Relaxed structures: YSc3O6

A uniaxial stress strained YSc3O6 along [0001]. Positive strain is tensile. The atoms and the rest of the lattice relaxed, so that the only stress is the imposed one.

YSc3O6 (R3), +0.8% uniaxial strain along [0001], relaxed in PBEsol (VASP):
{"group": "R3", "cell": {"a": 5.473, "c": 14.562}, "sites": [["O", "9b", 0.0166, 0.7077, 0.5919], ["O", "9b", 0.0702, 0.3568, 0.0717], ["Sc", "3a", 0, 0, 0.2983], ["Sc", "3a", 0, 0, 0.5012], ["Sc", "3a", 0, 0, 0.9961], ["Y", "3a", 0, 0, 0.7136]]}

YSc3O6 (R3), +1.6% uniaxial strain along [0001], relaxed in PBEsol (VASP):
{"group": "R3", "cell": {"a": 5.467, "c": 14.678}, "sites": [["O", "9b", 0.0235, 0.4038, 0.2617], ["O", "9b", 0.0411, 0.6829, 0.0745], ["Sc", "3a", 0, 0, 0.004], ["Sc", "3a", 0, 0, 0.4988], ["Sc", "3a", 0, 0, 0.701], ["Y", "3a", 0, 0, 0.2874]]}

YSc3O6 (R3), +2.4% uniaxial strain along [0001], relaxed in PBEsol (VASP):
{"group": "R3", "cell": {"a": 5.46, "c": 14.793}, "sites": [["O", "9b", 0.0235, 0.404, 0.2618], ["O", "9b", 0.0413, 0.6826, 0.0743], ["Sc", "3a", 0, 0, 0.0041], ["Sc", "3a", 0, 0, 0.4989], ["Sc", "3a", 0, 0, 0.7003], ["Y", "3a", 0, 0, 0.2884]]}

YSc3O6 (R3), +2.4% uniaxial strain along [0001], other dimensions held, relaxed in PBEsol (VASP):
{"group": "R3", "cell": {"a": 5.48, "c": 14.793}, "sites": [["O", "9b", 0.024, 0.4037, 0.2619], ["O", "9b", 0.0414, 0.6824, 0.0742], ["Sc", "3a", 0, 0, 0.0039], ["Sc", "3a", 0, 0, 0.4989], ["Sc", "3a", 0, 0, 0.7002], ["Y", "3a", 0, 0, 0.2887]]}
